Relaxed structures: MgTiO3

The amount of Cd in MgTiO3 was varied, by putting it in place of one Ti atom in cells of 70, 40 and 20 atoms. In each cell the atoms and the lattice relaxed.

MgTiO3 (R-3), relaxed in PBEsol+U (VASP):
{"group": "R-3", "cell": {"a": 5.079, "c": 13.877}, "sites": [["Mg", "6c", 0, 0, 0.1441], ["O", "18f", 0.019, 0.3129, 0.2533], ["Ti", "6c", 0, 0, 0.353]]}

Cd substituting for Ti in MgTiO3 (R-3), 7.14% Cd, spin-polarized, relaxed in HSE06 (our DFT code):
{"group": "R3", "cell": {"a": 13.396, "c": 13.926}, "sites": [["Cd", "3a", 0, 0, 0.3551], ["Mg", "3a", 0, 0, 0.1445], ["Mg", "3a", 0, 0, 0.8551], ["Mg", "9b", 0.0474, 0.8103, 0.8117], ["Mg", "9b", 0.0492, 0.8092, 0.5238], ["Mg", "9b", 0.1386, 0.425, 0.1471], ["Mg", "9b", 0.1434, 0.4266, 0.8547], ["O", "9b", 0.0041, 0.323, 0.5874], ["O", "9b", 0.0122, 0.6705, 0.0792], ["O", "9b", 0.033, 0.1386, 0.5869], ["O", "9b", 0.0373, 0.4621, 0.4129], ["O", "9b", 0.0435, 0.4861, 0.0792], ["O", "9b", 0.0567, 0.1405, 0.2477], ["O", "9b", 0.0579, 0.1572, 0.9203], ["O", "9b", 0.0629, 0.4801, 0.7454], ["O", "9b", 0.1266, 0.7576, 0.9198], ["O", "9b", 0.1319, 0.0801, 0.7463], ["O", "9b", 0.1477, 0.7514, 0.5871], ["O", "9b", 0.1539, 0.7745, 0.2559], ["O", "9b", 0.1573, 0.099, 0.0784], ["O", "9b", 0.1591, 0.1202, 0.4171], ["Ti", "3a", 0, 0, 0.6444], ["Ti", "9b", 0.0478, 0.8097, 0.0218], ["Ti", "9b", 0.0488, 0.8084, 0.31], ["Ti", "9b", 0.143, 0.4289, 0.356], ["Ti", "9b", 0.1432, 0.4293, 0.6449]]}

Cd substituting for Ti in MgTiO3 (R-3), 7.14% Cd, spin-polarized, relaxed in PBEsol (our DFT code):
{"group": "R3", "cell": {"a": 13.418, "c": 13.896}, "sites": [["Cd", "3a", 0, 0, 0.6437], ["Mg", "3a", 0, 0, 0.1447], ["Mg", "3a", 0, 0, 0.8554], ["Mg", "9b", 0.0478, 0.2407, 0.5201], ["Mg", "9b", 0.0501, 0.2404, 0.8121], ["Mg", "9b", 0.1428, 0.7153, 0.1432], ["Mg", "9b", 0.1441, 0.7143, 0.8553], ["O", "9b", 0.0035, 0.6779, 0.5879], ["O", "9b", 0.0142, 0.344, 0.0796], ["O", "9b", 0.0348, 0.5751, 0.4144], ["O", "9b", 0.0382, 0.879, 0.5837], ["O", "9b", 0.0456, 0.5588, 0.077], ["O", "9b", 0.0517, 0.92, 0.2531], ["O", "9b", 0.0585, 0.9013, 0.921], ["O", "9b", 0.0629, 0.5819, 0.7469], ["O", "9b", 0.1286, 0.3703, 0.9206], ["O", "9b", 0.1385, 0.0326, 0.4136], ["O", "9b", 0.1395, 0.056, 0.7526], ["O", "9b", 0.1471, 0.3968, 0.5867], ["O", "9b", 0.1528, 0.377, 0.2531], ["O", "9b", 0.1572, 0.058, 0.0797], ["Ti", "3a", 0, 0, 0.3562], ["Ti", "9b", 0.0478, 0.2385, 0.0223], ["Ti", "9b", 0.0486, 0.2384, 0.3103], ["Ti", "9b", 0.1402, 0.713, 0.3555], ["Ti", "9b", 0.1442, 0.7144, 0.6447]]}

Cd substituting for Ti in MgTiO3 (R-3), 7.14% Cd, spin-polarized, relaxed in r2SCAN (our DFT code):
{"group": "R3", "cell": {"a": 13.426, "c": 13.921}, "sites": [["Cd", "3a", 0, 0, 0.3561], ["Mg", "3a", 0, 0, 0.145], ["Mg", "3a", 0, 0, 0.8547], ["Mg", "9b", 0.0476, 0.8107, 0.812], ["Mg", "9b", 0.0488, 0.8093, 0.5231], ["Mg", "9b", 0.1399, 0.4257, 0.1472], ["Mg", "9b", 0.143, 0.4264, 0.8541], ["O", "9b", 0.0034, 0.3229, 0.5869], ["O", "9b", 0.0111, 0.67, 0.0793], ["O", "9b", 0.0332, 0.1388, 0.5862], ["O", "9b", 0.0373, 0.4624, 0.413], ["O", "9b", 0.0439, 0.486, 0.0801], ["O", "9b", 0.0556, 0.1396, 0.2475], ["O", "9b", 0.0578, 0.1567, 0.92], ["O", "9b", 0.0628, 0.48, 0.7465], ["O", "9b", 0.1271, 0.7584, 0.9191], ["O", "9b", 0.132, 0.0806, 0.7469], ["O", "9b", 0.1474, 0.7515, 0.5865], ["O", "9b", 0.1533, 0.7742, 0.2559], ["O", "9b", 0.1567, 0.0985, 0.0791], ["O", "9b", 0.1594, 0.1206, 0.4166], ["Ti", "3a", 0, 0, 0.6434], ["Ti", "9b", 0.047, 0.8073, 0.3105], ["Ti", "9b", 0.0477, 0.8105, 0.0224], ["Ti", "9b", 0.1427, 0.4285, 0.6441], ["Ti", "9b", 0.1433, 0.4283, 0.3566]]}

Cd substituting for Ti in MgTiO3 (R-3), 7.14% Cd, spin-polarized, relaxed in r2SCAN+D3(BJ) (our DFT code):
{"group": "R3", "cell": {"a": 13.385, "c": 13.853}, "sites": [["Cd", "3a", 0, 0, 0.3564], ["Mg", "3a", 0, 0, 0.1452], ["Mg", "3a", 0, 0, 0.8547], ["Mg", "9b", 0.0477, 0.8108, 0.812], ["Mg", "9b", 0.0487, 0.8092, 0.5231], ["Mg", "9b", 0.1398, 0.4257, 0.1472], ["Mg", "9b", 0.1431, 0.4265, 0.8541], ["O", "9b", 0.0031, 0.323, 0.5868], ["O", "9b", 0.0108, 0.6697, 0.0794], ["O", "9b", 0.0334, 0.1391, 0.586], ["O", "9b", 0.0372, 0.4625, 0.4131], ["O", "9b", 0.0443, 0.4861, 0.0802], ["O", "9b", 0.0554, 0.1395, 0.2473], ["O", "9b", 0.0579, 0.1565, 0.9199], ["O", "9b", 0.0626, 0.4798, 0.7466], ["O", "9b", 0.1272, 0.7586, 0.9189], ["O", "9b", 0.1319, 0.0807, 0.747], ["O", "9b", 0.1472, 0.7515, 0.5863], ["O", "9b", 0.1534, 0.774, 0.2558], ["O", "9b", 0.1565, 0.0982, 0.0793], ["O", "9b", 0.1595, 0.1205, 0.4167], ["Ti", "3a", 0, 0, 0.6435], ["Ti", "9b", 0.0471, 0.8074, 0.3105], ["Ti", "9b", 0.0476, 0.8104, 0.0225], ["Ti", "9b", 0.1427, 0.4286, 0.6441], ["Ti", "9b", 0.1433, 0.4284, 0.3566]]}

Cd substituting for Ti in MgTiO3 (R-3), 7.14% Cd, spin-polarized, relaxed in PBEsol0 (our DFT code):
{"group": "R3", "cell": {"a": 13.31, "c": 13.798}, "sites": [["Cd", "3a", 0, 0, 0.3546], ["Mg", "3a", 0, 0, 0.1444], ["Mg", "3a", 0, 0, 0.8554], ["Mg", "9b", 0.0475, 0.8104, 0.8114], ["Mg", "9b", 0.0492, 0.8093, 0.5238], ["Mg", "9b", 0.1389, 0.4254, 0.1468], ["Mg", "9b", 0.1434, 0.4267, 0.8549], ["O", "9b", 0.0038, 0.3227, 0.5874], ["O", "9b", 0.0124, 0.6704, 0.0792], ["O", "9b", 0.0329, 0.1388, 0.587], ["O", "9b", 0.0369, 0.4618, 0.4129], ["O", "9b", 0.0437, 0.4865, 0.0793], ["O", "9b", 0.0565, 0.1399, 0.2478], ["O", "9b", 0.0583, 0.1573, 0.9203], ["O", "9b", 0.0629, 0.4801, 0.7457], ["O", "9b", 0.1264, 0.7578, 0.9197], ["O", "9b", 0.1317, 0.0799, 0.7465], ["O", "9b", 0.1477, 0.7513, 0.587], ["O", "9b", 0.1541, 0.7745, 0.2558], ["O", "9b", 0.1574, 0.0987, 0.0786], ["O", "9b", 0.1581, 0.1195, 0.4167], ["Ti", "3a", 0, 0, 0.6447], ["Ti", "9b", 0.0477, 0.81, 0.0216], ["Ti", "9b", 0.0485, 0.8079, 0.3105], ["Ti", "9b", 0.143, 0.4292, 0.6452], ["Ti", "9b", 0.143, 0.4288, 0.3557]]}

Cd substituting for Ti in MgTiO3 (R-3), 12.5% Cd, spin-polarized, relaxed in HSE06 (our DFT code):
{"group": "R3", "cell": {"a": 10.16, "c": 13.974}, "sites": [["Cd", "3a", 0, 0, 0.356], ["Mg", "3a", 0, 0, 0.1466], ["Mg", "3a", 0, 0, 0.8543], ["Mg", "9b", 0.1654, 0.3334, 0.1909], ["Mg", "9b", 0.167, 0.8277, 0.48], ["O", "9b", 0.0073, 0.6847, 0.0769], ["O", "9b", 0.0075, 0.184, 0.0793], ["O", "9b", 0.0125, 0.1576, 0.7459], ["O", "9b", 0.0209, 0.8463, 0.5862], ["O", "9b", 0.0216, 0.3466, 0.5887], ["O", "9b", 0.1544, 0.4668, 0.0841], ["O", "9b", 0.1596, 0.6775, 0.5871], ["O", "9b", 0.1694, 0.1536, 0.2482], ["Ti", "3a", 0, 0, 0.6437], ["Ti", "9b", 0.0004, 0.4979, 0.3555], ["Ti", "9b", 0.0043, 0.5049, 0.6436]]}

Cd substituting for Ti in MgTiO3 (R-3), 12.5% Cd, spin-polarized, relaxed in PBEsol (our DFT code):
{"group": "R3", "cell": {"a": 10.178, "c": 13.922}, "sites": [["Cd", "3a", 0, 0, 0.3563], ["Mg", "3a", 0, 0, 0.1462], ["Mg", "3a", 0, 0, 0.8555], ["Mg", "9b", 0.1664, 0.3351, 0.19], ["Mg", "9b", 0.1681, 0.8301, 0.4792], ["O", "9b", 0.0068, 0.1829, 0.079], ["O", "9b", 0.0079, 0.685, 0.0789], ["O", "9b", 0.013, 0.1574, 0.7465], ["O", "9b", 0.0211, 0.8459, 0.5864], ["O", "9b", 0.0223, 0.3461, 0.5871], ["O", "9b", 0.1551, 0.4667, 0.0827], ["O", "9b", 0.1584, 0.6767, 0.5877], ["O", "9b", 0.1678, 0.153, 0.2479], ["Ti", "3a", 0, 0, 0.6443], ["Ti", "9b", 0.001, 0.501, 0.3558], ["Ti", "9b", 0.0038, 0.5006, 0.6446]]}

Cd substituting for Ti in MgTiO3 (R-3), 12.5% Cd, spin-polarized, relaxed in r2SCAN (our DFT code):
{"group": "R3", "cell": {"a": 10.184, "c": 13.952}, "sites": [["Cd", "3a", 0, 0, 0.3567], ["Mg", "3a", 0, 0, 0.1468], ["Mg", "3a", 0, 0, 0.8546], ["Mg", "9b", 0.166, 0.3344, 0.1897], ["Mg", "9b", 0.1679, 0.8294, 0.48], ["O", "9b", 0.007, 0.1827, 0.0795], ["O", "9b", 0.0079, 0.6844, 0.0784], ["O", "9b", 0.0123, 0.1574, 0.7465], ["O", "9b", 0.0204, 0.8455, 0.5859], ["O", "9b", 0.0215, 0.3458, 0.5875], ["O", "9b", 0.1543, 0.4667, 0.0833], ["O", "9b", 0.1592, 0.6768, 0.5872], ["O", "9b", 0.1678, 0.1535, 0.248], ["Ti", "3a", 0, 0, 0.6435], ["Ti", "9b", 0.0007, 0.4999, 0.3562], ["Ti", "9b", 0.0037, 0.502, 0.6439]]}

Cd substituting for Ti in MgTiO3 (R-3), 12.5% Cd, spin-polarized, relaxed in r2SCAN+D3(BJ) (our DFT code):
{"group": "R3", "cell": {"a": 10.151, "c": 13.883}, "sites": [["Cd", "3a", 0, 0, 0.3568], ["Mg", "3a", 0, 0, 0.1468], ["Mg", "3a", 0, 0, 0.8547], ["Mg", "9b", 0.166, 0.3344, 0.1897], ["Mg", "9b", 0.1678, 0.8293, 0.48], ["O", "9b", 0.0072, 0.1825, 0.0796], ["O", "9b", 0.0082, 0.6843, 0.0787], ["O", "9b", 0.012, 0.1572, 0.7467], ["O", "9b", 0.0202, 0.8451, 0.5857], ["O", "9b", 0.0213, 0.3454, 0.5873], ["O", "9b", 0.1541, 0.4669, 0.0832], ["O", "9b", 0.1595, 0.677, 0.5872], ["O", "9b", 0.1675, 0.1535, 0.2479], ["Ti", "3a", 0, 0, 0.6436], ["Ti", "9b", 0.0006, 0.5, 0.3562], ["Ti", "9b", 0.0036, 0.5018, 0.6439]]}

Cd substituting for Ti in MgTiO3 (R-3), 12.5% Cd, spin-polarized, relaxed in PBEsol0 (our DFT code):
{"group": "R3", "cell": {"a": 10.091, "c": 13.839}, "sites": [["Cd", "3a", 0, 0, 0.3554], ["Mg", "3a", 0, 0, 0.1461], ["Mg", "3a", 0, 0, 0.8547], ["Mg", "9b", 0.1658, 0.3336, 0.1907], ["Mg", "9b", 0.1671, 0.8281, 0.4797], ["O", "9b", 0.0079, 0.1846, 0.0794], ["O", "9b", 0.0082, 0.6853, 0.0774], ["O", "9b", 0.0124, 0.1572, 0.7461], ["O", "9b", 0.0211, 0.8459, 0.5864], ["O", "9b", 0.0219, 0.3462, 0.5882], ["O", "9b", 0.1556, 0.4682, 0.0835], ["O", "9b", 0.1595, 0.6776, 0.5874], ["O", "9b", 0.1684, 0.1528, 0.2484], ["Ti", "3a", 0, 0, 0.6443], ["Ti", "9b", 0.0005, 0.4987, 0.3553], ["Ti", "9b", 0.0041, 0.5038, 0.6442]]}

Cd substituting for Ti in MgTiO3 (R-3), 25% Cd, spin-polarized, relaxed in HSE06 (our DFT code) (doubtful: two programs disagree under PBEsol):
20
Lattice="2.5529 4.4218 0 -5.1059 0 0 -2.5529 -1.4739 9.4305" pbc="T T T"
Ti 0 2.948 0.29
O -3.229 0.066 1.094
O -0.996 1.593 1.094
O -3.434 2.763 1.094
Mg -5.106 0 1.961
Mg -2.553 1.474 2.539
O -1.421 0.11 3.529
O -4.3 1.175 3.529
O -1.938 3.136 3.529
Cd 0 2.948 4.413
Ti -5.106 0 5.133
O -3.47 -0.111 5.947
O -0.722 1.472 5.947
O -3.467 3.06 5.947
Mg -2.553 1.474 6.809
Mg 0 2.948 7.371
O -1.69 0.168 8.331
O -4.115 1.38 8.331
O -1.853 2.874 8.331
Ti -5.106 0 9.09

Cd substituting for Ti in MgTiO3 (R-3), 25% Cd, spin-polarized, relaxed in PBEsol (our DFT code) (doubtful: two programs disagree under PBEsol):
20
Lattice="2.5559 4.4269 0 -5.1117 0 0 -2.5559 -1.4756 9.3845" pbc="T T T"
Ti 0 2.951 0.297
O -3.235 0.069 1.091
O -0.998 1.591 1.091
O -3.434 2.767 1.091
Mg -5.112 0 1.971
Mg -2.556 1.476 2.549
O -1.421 0.122 3.533
O -4.296 1.169 3.533
O -1.951 3.136 3.533
Cd 0 2.951 4.372
Ti -5.112 0 5.053
O -3.469 -0.121 5.918
O -0.717 1.483 5.918
O -3.482 3.065 5.918
Mg -2.556 1.476 6.769
Mg 0 2.951 7.339
O -1.693 0.172 8.276
O -4.117 1.38 8.276
O -1.858 2.875 8.276
Ti -5.112 0 9.043

Cd substituting for Ti in MgTiO3 (R-3), 25% Cd, spin-polarized, relaxed in r2SCAN (our DFT code) (doubtful: two programs disagree under PBEsol):
20
Lattice="2.5578 4.4303 0 -5.1157 0 0 -2.5578 -1.4768 9.4034" pbc="T T T"
Ti 0 2.954 0.301
O -3.242 0.068 1.098
O -0.996 1.589 1.098
O -3.436 2.774 1.098
Mg -5.116 0 1.979
Mg -2.558 1.477 2.543
O -1.426 0.124 3.531
O -4.295 1.172 3.531
O -1.953 3.134 3.531
Cd 0 2.954 4.381
Ti -5.116 0 5.083
O -3.469 -0.115 5.929
O -0.724 1.484 5.929
O -3.481 3.062 5.929
Mg -2.558 1.477 6.789
Mg 0 2.954 7.346
O -1.696 0.166 8.293
O -4.124 1.386 8.293
O -1.853 2.878 8.293
Ti -5.116 0 9.056

Cd substituting for Ti in MgTiO3 (R-3), 25% Cd, spin-polarized, relaxed in PBEsol+U (VASP):
20
Lattice="2.5694 4.4504 0 -5.1388 0 0 -2.5694 -1.4835 9.3853" pbc="T T T"
Ti 0 2.967 0.258
O -3.26 0.083 1.096
O -1.011 1.585 1.096
O -3.437 2.782 1.096
Mg -5.139 0 1.969
Mg -2.569 1.483 2.564
O -1.433 0.127 3.532
O -4.312 1.178 3.532
O -1.963 3.146 3.532
Cd 0 2.967 4.378
Ti -5.139 0 5.015
O -3.481 -0.123 5.928
O -0.722 1.498 5.928
O -3.505 3.076 5.928
Mg -2.569 1.483 6.755
Mg 0 2.967 7.338
O -1.717 0.173 8.275
O -4.13 1.401 8.275
O -1.86 2.877 8.275
Ti -5.139 0 9.084

Cd substituting for Ti in MgTiO3 (R-3), 25% Cd, spin-polarized, relaxed in r2SCAN+D3(BJ) (our DFT code):
20
Lattice="2.5498 4.4164 0 -5.0996 0 0 -2.5498 -1.4721 9.3562" pbc="T T T"
Ti 0 2.944 0.3
O -3.234 0.069 1.095
O -0.993 1.581 1.095
O -3.423 2.766 1.095
Mg -5.1 0 1.969
Mg -2.55 1.472 2.532
O -1.423 0.125 3.513
O -4.28 1.17 3.513
O -1.946 3.121 3.513
Cd 0 2.944 4.358
Ti -5.1 0 5.054
O -3.455 -0.115 5.901
O -0.723 1.482 5.901
O -3.472 3.05 5.901
Mg -2.55 1.472 6.755
Mg 0 2.944 7.309
O -1.694 0.164 8.249
O -4.11 1.385 8.249
O -1.845 2.867 8.249
Ti -5.1 0 9.011

Cd substituting for Ti in MgTiO3 (R-3), 25% Cd, spin-polarized, relaxed in PBEsol0 (our DFT code):
20
Lattice="2.5348 4.3903 0 -5.0695 0 0 -2.5348 -1.4634 9.3324" pbc="T T T"
Ti 0 2.927 0.284
O -3.205 0.07 1.085
O -0.993 1.579 1.085
O -3.406 2.741 1.085
Mg -5.07 0 1.939
Mg -2.535 1.463 2.526
O -1.413 0.099 3.498
O -4.277 1.174 3.498
O -1.914 3.117 3.498
Cd 0 2.927 4.369
Ti -5.07 0 5.064
O -3.44 -0.115 5.88
O -0.715 1.469 5.88
O -3.449 3.036 5.88
Mg -2.535 1.463 6.734
Mg 0 2.927 7.295
O -1.681 0.169 8.242
O -4.082 1.372 8.242
O -1.841 2.85 8.242
Ti -5.07 0 9.002
